Monoclinic RaSrSTe from first principles

RaSrSTe was derived from BaSrSTe (R3m) by replacing Ba by Ra, then rearranging the Sr and Ra atoms into a pattern of space group Cm.

Our DFT code relaxed the cell in HSE06, with our DFT code's soft PAW datasets, plane waves to 540 eV, Gaussian smearing of 0.02 eV. That geometry also served for r2SCAN+SOC (our DFT code). A copy was also relaxed with r2SCAN (our DFT code).

Computing times, on virtual CPUs of a shared AMD EPYC server
Method | k-points | One run
HSE06 (our DFT code) | 4×4×4 | 7.1 min on 16 CPUs
HSE06 (VASP) | 2×2×2 | not given
r2SCAN (our DFT code) | 4×4×4 | 4.5 min on 4 CPUs
r2SCAN+SOC (our DFT code) | 4×4×4 | 3.8 min on 8 CPUs
OFR2 (VASP) | 4×4×4 | not given
DD-PBE0 (our DFT code) | 2×2×2 | 2.4 min on 2 CPUs
One run is the wall time to compute the 16-atom cell from scratch, at fixed geometry with those k-points, plus any analysis of its bands, orbitals and charges, which differs between methods. One run of DD-PBE0 (our DFT code) leaves out the run for its permittivity. Semilocal runs correct the energies, forces and stresses of HSE06 (VASP) for a coarse k-mesh, and a single run's time leaves them out.

The formation energy's elemental references include the S8 molecule.

The crystal is monoclinic (Cm). Its primitive cell in extended XYZ format, in Å:
16
Lattice="-4.6899 -8.1332 -0.0031 -4.6899 8.1332 0.0031 0 -5.4252 -7.7339" pbc="T T T"
S -4.69 -5.518 -1.822
S -7.046 -1.268 -1.791
S -2.334 -1.268 -1.791
S -4.69 2.626 -1.849
Sr -4.69 -2.697 -3.596
Sr -7.046 1.34 -3.496
Sr -2.334 1.34 -3.496
Sr -4.69 -13.534 -7.72
Ra -4.69 5.426 -3.477
Ra -7.026 -9.498 -7.725
Ra -2.354 -9.498 -7.725
Ra -4.69 -0.003 -0.03
Te -2.35 -4.14 -5.554
Te -4.69 0.071 -5.518
Te -4.69 -8.064 -5.51
Te -7.03 -4.14 -5.554

At 0 K, the machine-learned potential PET-MAD-S 1.6 finds no imaginary vibration at the zone centre. In HSE06 another ordering, of space group P21/m, lies 21 meV/atom lower.

Band gap (eV): HSE06 gives 2.50, r2SCAN gives 2.12, r2SCAN+SOC gives 1.86
Formation energy (eV/atom): HSE06 gives −2.010, r2SCAN gives −2.128
Volume per atom (Å³): HSE06 gives 36.87, r2SCAN gives 37.15
Harmonic-mean electron mass (m_e): r2SCAN gives 0.420

In HSE06 the gap is direct in this ordered cell; the valence edge is mainly Te p; the conduction edge is mainly Ra d and Sr d.